Relaxed structures: Mg3Ru2

Biaxial strain was applied to Mg3Ru2 in the (001) plane. Positive strain is tensile. The atoms and the rest of the lattice relaxed, so that the only stress is the imposed one.

Mg3Ru2 (P4132), -1% biaxial strain in the (001) plane, relaxed in PBE (VASP):
{"group": "P4_12_12", "cell": {"a": 6.881, "c": 7.022}, "sites": [["Mg", "4a", 0.0447, 0.9553, 0.25], ["Mg", "8b", 0.1243, 0.7067, 0.9196], ["Ru", "8b", 0.0743, 0.3243, 0.0491]]}

Mg3Ru2 (P4132), -0.5% biaxial strain in the (001) plane, relaxed in PBE (VASP):
{"group": "P4_12_12", "cell": {"a": 6.916, "c": 6.987}, "sites": [["Mg", "4a", 0.0445, 0.9555, 0.25], ["Mg", "8b", 0.1246, 0.7062, 0.9194], ["Ru", "8b", 0.0746, 0.3248, 0.0495]]}

Mg3Ru2 (P4132), +0.5% biaxial strain in the (001) plane, relaxed in PBE (VASP):
{"group": "P4_12_12", "cell": {"a": 6.986, "c": 6.917}, "sites": [["Mg", "4a", 0.0441, 0.9559, 0.25], ["Mg", "8b", 0.1252, 0.7052, 0.9191], ["Ru", "8b", 0.0754, 0.3255, 0.0501]]}

Mg3Ru2 (P4132), +1% biaxial strain in the (001) plane, relaxed in PBE (VASP):
{"group": "P4_12_12", "cell": {"a": 7.02, "c": 6.883}, "sites": [["Mg", "4a", 0.0439, 0.9561, 0.25], ["Mg", "8b", 0.1253, 0.7045, 0.9188], ["Ru", "8b", 0.0759, 0.326, 0.0506]]}

Mg3Ru2 (P4132), +1% biaxial strain in the (001) plane, other dimensions held, relaxed in PBE (VASP):
{"group": "P4_12_12", "cell": {"a": 7.02, "c": 6.951}, "sites": [["Mg", "4a", 0.0442, 0.9558, 0.25], ["Mg", "8b", 0.1255, 0.7051, 0.9194], ["Ru", "8b", 0.076, 0.3264, 0.0498]]}
